Relaxed structures: ZrO2

In ZrO2, every Zr atom was replaced by Ti or Hf. Each began in the structure of ZrO2, and the atoms and the lattice relaxed within its symmetry.

TiO2 (Pca21), held on the lattice of ZrO2, relaxed in PBEsol (VASP):
{"group": "Pca2_1", "cell": {"a": 5.258, "b": 5.054, "c": 5.073}, "sites": [["O", "4a", 0.1229, 0.5501, 0.4637], ["O", "4a", 0.124, 0.9607, 0.1257], ["Ti", "4a", 0.1117, 0.7558, 0.7665]]}
